Relaxed structures: CrFeO3

One point defect at a time was put into CrFeO3: Cr vacancy; Fe vacancy; Cr interstitial. The perfect cell has 40 atoms. Its lattice was held, and the atoms relaxed.

A neutral Cr vacancy in CrFeO3 (R-3), 40-atom cell, spin-polarized, relaxed in PBEsol (Quantum ESPRESSO):
{"group": "R3", "cell": {"a": 9.927, "c": 13.516}, "sites": [["Cr", "3a", 0, 0, 0.3436], ["Cr", "9b", 0.0061, 0.5051, 0.6542], ["Cr", "9b", 0.0151, 0.5049, 0.344], ["Fe", "3a", 0, 0, 0.1363], ["Fe", "3a", 0, 0, 0.8452], ["Fe", "9b", 0.0035, 0.5029, 0.1395], ["Fe", "9b", 0.1665, 0.8294, 0.194], ["O", "9b", 0.0054, 0.6795, 0.0769], ["O", "9b", 0.0077, 0.1818, 0.0782], ["O", "9b", 0.0086, 0.3352, 0.5916], ["O", "9b", 0.0149, 0.1745, 0.7558], ["O", "9b", 0.0241, 0.827, 0.5838], ["O", "9b", 0.1592, 0.151, 0.2537], ["O", "9b", 0.1655, 0.6727, 0.5886], ["O", "9b", 0.1755, 0.4902, 0.0794]]}

A neutral Fe vacancy in CrFeO3 (R-3), 40-atom cell, spin-polarized, relaxed in PBEsol (Quantum ESPRESSO):
{"group": "R3", "cell": {"a": 9.927, "c": 13.516}, "sites": [["Cr", "3a", 0, 0, 0.3485], ["Cr", "3a", 0, 0, 0.6636], ["Cr", "9b", 0.001, 0.5024, 0.6536], ["Cr", "9b", 0.165, 0.8302, 0.6758], ["Fe", "3a", 0, 0, 0.1403], ["Fe", "9b", 0.1693, 0.3396, 0.1934], ["Fe", "9b", 0.1755, 0.3513, 0.4741], ["O", "9b", 0.0061, 0.6565, 0.7481], ["O", "9b", 0.0073, 0.1795, 0.0764], ["O", "9b", 0.0099, 0.1652, 0.7411], ["O", "9b", 0.0107, 0.8402, 0.5908], ["O", "9b", 0.0165, 0.3431, 0.5859], ["O", "9b", 0.1414, 0.6747, 0.5879], ["O", "9b", 0.1563, 0.1517, 0.2547], ["O", "9b", 0.1688, 0.4902, 0.0806]]}

A neutral Cr interstitial in CrFeO3 (R-3), 40-atom cell, spin-polarized, relaxed in PBEsol (Quantum ESPRESSO):
41
Lattice="-4.9637 2.8658 -4.5055 4.9637 2.8658 -4.5055 0 -5.7316 -4.5055" pbc="T T T"
Fe -0.007 -0.033 -11.677
O 0.785 -1.301 -10.198
O -1.599 0 -10.193
O 0.716 1.368 -10.131
Cr 2.482 -1.434 -9.407
Cr -2.5 -1.439 -9.165
Cr 0.016 2.852 -9.166
Fe -2.476 1.436 -8.96
Cr 0.024 -0.015 -8.947
O 1.748 -2.742 -8.043
O 3.983 -1.416 -8.043
O -0.937 -1.341 -7.991
O 1.718 -0.144 -8.043
O -0.853 4.156 -7.991
O -3.208 -2.767 -7.94
O -3.339 -0.103 -7.941
O -0.715 1.457 -7.94
O 1.52 2.905 -7.942
Fe -0.023 -2.846 -7.174
Fe 2.513 1.446 -7.173
Cr 2.482 -1.434 -6.815
Fe -2.488 1.436 -6.74
Fe -2.502 -1.396 -6.457
Fe -0.029 2.822 -6.459
O -1.515 -2.897 -5.691
O 0.802 -1.48 -5.686
O 3.282 0.046 -5.688
O 3.216 2.761 -5.692
O 0.828 -4.167 -5.625
O 0.94 1.368 -5.627
O -1.661 0.089 -5.515
O -4.062 1.393 -5.511
O -1.732 2.82 -5.512
Cr 0 0.021 -4.664
Cr -0.022 -2.877 -4.44
Cr 2.483 1.458 -4.443
Cr -2.484 1.434 -4.285
O -0.694 -1.383 -3.489
O 1.573 0.082 -3.436
O -0.796 1.297 -3.437
Fe 0.051 0.002 -1.953
